Relaxed structures: KPdIn

Hydrostatic pressure was applied to KPdIn. The atoms and the lattice relaxed at each pressure.

KPdIn (F-43m), unstable to distortion according to a learned potential, relaxed in PBE (Quantum ESPRESSO):
{"group": "F-43m", "cell": {"a": 7.031}, "sites": [["In", "4d", 0.25, 0.25, 0.75], ["K", "4c", 0.25, 0.25, 0.25], ["Pd", "4a", 0, 0, 0]]}

KPdIn (F-43m), at 1.5 GPa, relaxed in PBE (Quantum ESPRESSO):
{"group": "F-43m", "cell": {"a": 6.924}, "sites": [["In", "4d", 0.25, 0.25, 0.75], ["K", "4c", 0.25, 0.25, 0.25], ["Pd", "4a", 0, 0, 0]]}

KPdIn (F-43m), at 3 GPa, relaxed in PBE (Quantum ESPRESSO):
{"group": "F-43m", "cell": {"a": 6.836}, "sites": [["In", "4d", 0.25, 0.25, 0.75], ["K", "4c", 0.25, 0.25, 0.25], ["Pd", "4a", 0, 0, 0]]}

KPdIn (F-43m), at 4.5 GPa, relaxed in PBE (Quantum ESPRESSO):
{"group": "F-43m", "cell": {"a": 6.763}, "sites": [["In", "4d", 0.25, 0.25, 0.75], ["K", "4c", 0.25, 0.25, 0.25], ["Pd", "4a", 0, 0, 0]]}
